Computed properties of CaInZnSi2 (I-4m2)

This crystal was built from CaAgZnSi2 (I-4m2) by replacing Ag by In.

r2SCAN: meta-GGA DFT (our DFT code), gave the structure
HSE06: hybrid DFT (our DFT code), relaxed for itself
PBEsol: plane-wave DFT (our DFT code), relaxed for itself

Computing times, on virtual CPUs of a shared AMD EPYC server
Method | k-points | One run
r2SCAN (our DFT code) | 9×9×9 | 54 s on 1 CPU
PBEsol (our DFT code) | 9×9×9 | 37 s on 1 CPU
SCAN (VASP) | 9×9×9 | not given
mBEEF (VASP) | 9×9×9 | not given
HSE06 (our DFT code) | 7×7×7 | 69 s on 4 CPUs
HISS (our DFT code) | 7×7×7 | 80 s on 4 CPUs
RPA@r2SCAN (VASP) | n/a | not given
One run is the wall time to compute the 5-atom cell from scratch, at fixed geometry with those k-points, plus any analysis of its bands, orbitals and charges, which differs between methods. The RPA's time for a cell covers about twenty starts of its program, on the primitive cell and several k-meshes, which count as one run.

r2SCAN: This metal's shear constants change too much with the k-mesh or smearing to give. HSE06 tends to make a metal's bands too wide and its moments too large, so a GGA is often nearer to measurement. The density of states is a broadened average over interpolated bands, and can be 20% or more from the value at the Fermi level itself.

data_CaInZnSi2
_symmetry_space_group_name_H-M 'I-4m2'
_symmetry_Int_Tables_number 119
_cell_length_a 4.56
_cell_length_b 4.56
_cell_length_c 10.059
_cell_angle_alpha 90
_cell_angle_beta 90
_cell_angle_gamma 90
loop_
_atom_site_label
_atom_site_fract_x
_atom_site_fract_y
_atom_site_fract_z
Si1 0 0 0.3831
Ca1 0 0 0
Zn1 0.5 0 0.25
In1 0 0.5 0.25

Property | Method and value
Formation energy (eV/atom) | r2SCAN gives −0.125, HSE06 gives −0.078, PBEsol gives −0.128
Volume per atom (Å³) | r2SCAN gives 20.92, HSE06 gives 21.21, PBEsol gives 20.53
Bulk modulus (GPa) | HSE06 gives 62
Density of states at E_F (states/eV per atom) | r2SCAN gives 0.28, HSE06 gives 0.28, PBEsol gives 0.33
Highest phonon at Γ (cm⁻¹) | HSE06 gives 443, PBEsol gives 434

It has no band gap in r2SCAN. It has none in HSE06 or HISS either. The machine-learned potential MACE-MPA-0 has no result, as it relaxes the crystal to another structure.

The RPA's numerical error is about 5 meV per atom in a crystal with a clear gap and 15 in one without, or at times three times that, so it doesn't resolve smaller differences. In RPA@r2SCAN (VASP), at the r2SCAN geometry, this crystal's formation energy from the elements is −0.050 eV/atom.